Relaxed structures: Ba5InSi2

One point defect at a time was put into Ba5InSi2: Si vacancy; In vacancy. The perfect cell has 32 atoms. Its lattice was held, and the atoms relaxed.

Ba5InSi2 (I4/mcm), relaxed in r2SCAN:
{"group": "I4/mcm", "cell": {"a": 8.618, "c": 17.451}, "sites": [["Ba", "4c", 0, 0, 0], ["Ba", "16l", 0.1793, 0.3207, 0.3644], ["In", "4a", 0, 0, 0.25], ["Si", "8h", 0.1001, 0.3999, 0]]}

Ba5InSi2 (I4/mcm), relaxed in PBEsol:
{"group": "I4/mcm", "cell": {"a": 8.441, "c": 17.102}, "sites": [["Ba", "4c", 0, 0, 0], ["Ba", "16l", 0.1782, 0.3218, 0.3627], ["In", "4a", 0, 0, 0.25], ["Si", "8h", 0.1013, 0.3987, 0]]}

Ba5InSi2 (started in I4/mcm), relaxed in r2SCAN+rVV10:
{"group": "Fmmm", "cell": {"a": 12.101, "b": 12.101, "c": 17.316}, "sites": [["Ba", "8e", 0.25, 0.25, 0], ["Ba", "16m", 0, 0.1792, 0.1364], ["Ba", "16n", 0.1791, 0, 0.3636], ["In", "8f", 0.25, 0.25, 0.25], ["Si", "8g", 0.1005, 0, 0], ["Si", "8h", 0, 0.1005, 0.5]]}

A neutral Si vacancy in Ba5InSi2 (I4/mcm), 32-atom cell, relaxed in r2SCAN:
{"group": "Amm2", "cell": {"a": 12.187, "b": 17.451, "c": 12.187}, "sites": [["Ba", "4c", 0.2319, 0, 0.4917], ["Ba", "4c", 0.2571, 0, 0.0009], ["Ba", "4d", 0, 0.1342, 0.9334], ["Ba", "4d", 0, 0.1397, 0.579], ["Ba", "4e", 0.5, 0.1368, 0.0695], ["Ba", "4e", 0.5, 0.1417, 0.4142], ["Ba", "8f", 0.1789, 0.1366, 0.2484], ["Ba", "8f", 0.3161, 0.1356, 0.7539], ["In", "8f", 0.2513, 0.2474, 0.5011], ["Si", "2a", 0, 0, 0.1495], ["Si", "2a", 0, 0, 0.3504], ["Si", "2b", 0.5, 0, 0.8512], ["Si", "4c", 0.1007, 0, 0.7518], ["Si", "4c", 0.3996, 0, 0.2528]]}

A neutral Si vacancy in Ba5InSi2 (I4/mcm), 32-atom cell, relaxed in PBEsol:
{"group": "Amm2", "cell": {"a": 11.937, "b": 17.102, "c": 11.937}, "sites": [["Ba", "4c", 0.2336, 0, 0.4928], ["Ba", "4c", 0.2574, 0, 0.0003], ["Ba", "4d", 0, 0.1363, 0.9319], ["Ba", "4d", 0, 0.14, 0.5792], ["Ba", "4e", 0.5, 0.1384, 0.0713], ["Ba", "4e", 0.5, 0.143, 0.4141], ["Ba", "8f", 0.1783, 0.1378, 0.2481], ["Ba", "8f", 0.3183, 0.136, 0.753], ["In", "8f", 0.251, 0.2476, 0.5006], ["Si", "2a", 0, 0, 0.1483], ["Si", "2a", 0, 0, 0.3516], ["Si", "2b", 0.5, 0, 0.8549], ["Si", "4c", 0.1017, 0, 0.7524], ["Si", "4c", 0.3987, 0, 0.253]]}

A neutral Si vacancy in Ba5InSi2 (I4/mcm), 32-atom cell, relaxed in r2SCAN+rVV10:
{"group": "Amm2", "cell": {"a": 12.101, "b": 17.316, "c": 12.101}, "sites": [["Ba", "4c", 0.234, 0, 0.4929], ["Ba", "4c", 0.2565, 0, 0.0003], ["Ba", "4d", 0, 0.1354, 0.9332], ["Ba", "4d", 0, 0.1395, 0.5781], ["Ba", "4e", 0.5, 0.1372, 0.0694], ["Ba", "4e", 0.5, 0.1425, 0.4148], ["Ba", "8f", 0.1791, 0.1369, 0.2487], ["Ba", "8f", 0.3165, 0.1363, 0.7535], ["In", "8f", 0.2512, 0.2476, 0.501], ["Si", "2a", 0, 0, 0.1495], ["Si", "2a", 0, 0, 0.3517], ["Si", "2b", 0.5, 0, 0.8498], ["Si", "4c", 0.1011, 0, 0.7523], ["Si", "4c", 0.3992, 0, 0.2528]]}

A neutral In vacancy in Ba5InSi2 (I4/mcm), 32-atom cell, relaxed in r2SCAN:
{"group": "C222", "cell": {"a": 12.187, "b": 17.451, "c": 12.187}, "sites": [["Ba", "4g", 0, 0.2683, 0], ["Ba", "4h", 0, 0.2597, 0.5], ["Ba", "8l", 0.0695, 0.1202, 0.253], ["Ba", "8l", 0.0758, 0.3894, 0.2522], ["Ba", "8l", 0.2454, 0.1167, 0.9268], ["Ba", "8l", 0.2464, 0.1146, 0.5719], ["In", "2b", 0, 0.5, 0], ["In", "2c", 0, 0.5, 0.5], ["In", "2d", 0, 0, 0.5], ["Si", "4k", 0.25, 0.25, 0.1465], ["Si", "4k", 0.25, 0.25, 0.3491], ["Si", "8l", 0.1488, 0.2504, 0.7516]]}

A neutral In vacancy in Ba5InSi2 (I4/mcm), 32-atom cell, relaxed in PBEsol:
{"group": "C222", "cell": {"a": 11.937, "b": 17.102, "c": 11.937}, "sites": [["Ba", "4g", 0, 0.2722, 0], ["Ba", "4h", 0, 0.2549, 0.5], ["Ba", "8l", 0.0718, 0.1174, 0.2483], ["Ba", "8l", 0.0764, 0.3904, 0.2534], ["Ba", "8l", 0.2412, 0.1142, 0.9244], ["Ba", "8l", 0.248, 0.1133, 0.5724], ["In", "2b", 0, 0.5, 0], ["In", "2c", 0, 0.5, 0.5], ["In", "2d", 0, 0, 0.5], ["Si", "4k", 0.25, 0.25, 0.1445], ["Si", "4k", 0.25, 0.25, 0.3491], ["Si", "8l", 0.1478, 0.2509, 0.7513]]}

A neutral In vacancy in Ba5InSi2 (I4/mcm), 32-atom cell, relaxed in r2SCAN+rVV10:
{"group": "C222", "cell": {"a": 12.101, "b": 17.316, "c": 12.101}, "sites": [["Ba", "4g", 0, 0.2708, 0], ["Ba", "4h", 0, 0.2588, 0.5], ["Ba", "8l", 0.0695, 0.1193, 0.2515], ["Ba", "8l", 0.0757, 0.39, 0.2527], ["Ba", "8l", 0.2436, 0.1157, 0.9268], ["Ba", "8l", 0.2468, 0.114, 0.5718], ["In", "2b", 0, 0.5, 0], ["In", "2c", 0, 0.5, 0.5], ["In", "2d", 0, 0, 0.5], ["Si", "4k", 0.25, 0.25, 0.1459], ["Si", "4k", 0.25, 0.25, 0.3492], ["Si", "8l", 0.1484, 0.2507, 0.7517]]}
